Monoclinic Li3Co2TaO6 from first principles

Li3Co2TaO6 was derived from Li3Co2VO6 (C2/m; itself made from LiCoO2 by substitution) by replacing V by Ta.

The geometry is from PBEsol (VASP, 520 eV cutoff) under symmetry constraints. Values from the machine-learned potential MACE-MPA-0 follow a separate relaxation.

Computing times, on virtual CPUs of a shared server
Method | k-points | One run
PBEsol (VASP) | 10×7×10 | 3.3 min on 12 CPUs
mBJ (VASP) | 10×7×10 | 22 min on 16 CPUs
MACE-MPA-0 | n/a | under 1 s on 1 CPU
One run is the wall time to compute the 12-atom cell from scratch, at fixed geometry with those k-points, plus any analysis of its bands, orbitals and charges, which differs between methods.

PBEsol often misses the gap of magnetic compounds like this one. Bulk Li3Co2TaO6 was computed with parallel spins. At its relaxed geometry under PBEsol, one antiparallel start ends about 350 meV per magnetic atom higher, and no other order was tried.

{"space_group": "C2/m (No. 12)", "abc_angstrom": [15.027, 3.011, 5.203], "angles": [90, 108.38, 90], "sites": [["Li", "4i", 0.6789, 0, 0.0259], ["Li", "2a", 0, 0, 0], ["O", "4i", 0.2531, 0, 0.2466], ["O", "4i", 0.0752, 0, 0.729], ["O", "4i", 0.5817, 0, 0.2713], ["Ta", "2d", 0, 0.5, 0.5], ["Co", "4i", 0.183, 0, 0.5028]]}

Li has 6 O at 1.99 to 2.36 Å; Ta has 6 O at 1.96 to 2.03 Å; Co has 6 O at 1.94 to 2.28 Å.

At 0 K, MACE-MPA-0 finds no imaginary vibration in a supercell of 48 atoms.

Property | Method and value
Formation energy (eV/atom) | PBEsol gives −1.864
Spin moment per atom (μB) | PBEsol gives 0.51
Volume per atom (Å³) | PBEsol gives 9.31, MACE-MPA-0 gives 10.02
Bulk modulus (GPa) | MACE-MPA-0 gives 105

It has no band gap in PBEsol.